Relaxed structures: Co2Pd2SiGe

A uniaxial stress strained Co2Pd2SiGe along [0001]. Positive strain is tensile. Indices refer to the conventional cell of the ordered crystal (P3m1). The atoms and the rest of the lattice relaxed, so that the only stress is the imposed one.

Co2Pd2SiGe (P3m1), -0.75% uniaxial strain along [0001], relaxed in PBEsol (GPAW):
{"group": "P3m1", "cell": {"a": 4.017, "c": 5.457}, "sites": [["Co", "1b", "1/3", "2/3", 0.0012], ["Co", "1c", "2/3", "1/3", 0.2441], ["Ge", "1c", "2/3", "1/3", 0.8258], ["Pd", "1a", 0, 0, 0.7247], ["Pd", "1b", "1/3", "2/3", 0.4704], ["Si", "1a", 0, 0, 0.2338]]}

Co2Pd2SiGe (P3m1), -1.5% uniaxial strain along [0001], relaxed in PBEsol (GPAW):
{"group": "P3m1", "cell": {"a": 4.026, "c": 5.416}, "sites": [["Co", "1b", "1/3", "2/3", 0.001], ["Co", "1c", "2/3", "1/3", 0.2453], ["Ge", "1c", "2/3", "1/3", 0.8233], ["Pd", "1a", 0, 0, 0.7262], ["Pd", "1b", "1/3", "2/3", 0.472], ["Si", "1a", 0, 0, 0.2323]]}

Co2Pd2SiGe (P3m1), -2.25% uniaxial strain along [0001], relaxed in PBEsol (GPAW):
{"group": "P3m1", "cell": {"a": 4.035, "c": 5.375}, "sites": [["Co", "1b", "1/3", "2/3", 0.0007], ["Co", "1c", "2/3", "1/3", 0.2464], ["Ge", "1c", "2/3", "1/3", 0.8206], ["Pd", "1a", 0, 0, 0.7277], ["Pd", "1b", "1/3", "2/3", 0.4735], ["Si", "1a", 0, 0, 0.2311]]}

Co2Pd2SiGe (P3m1), -2.25% uniaxial strain along [0001], other dimensions held, relaxed in PBEsol (GPAW):
{"group": "P3m1", "cell": {"a": 4.008, "c": 5.375}, "sites": [["Co", "1b", "1/3", "2/3", 0.0011], ["Co", "1c", "2/3", "1/3", 0.2469], ["Ge", "1c", "2/3", "1/3", 0.8221], ["Pd", "1a", 0, 0, 0.7267], ["Pd", "1b", "1/3", "2/3", 0.4732], ["Si", "1a", 0, 0, 0.2301]]}
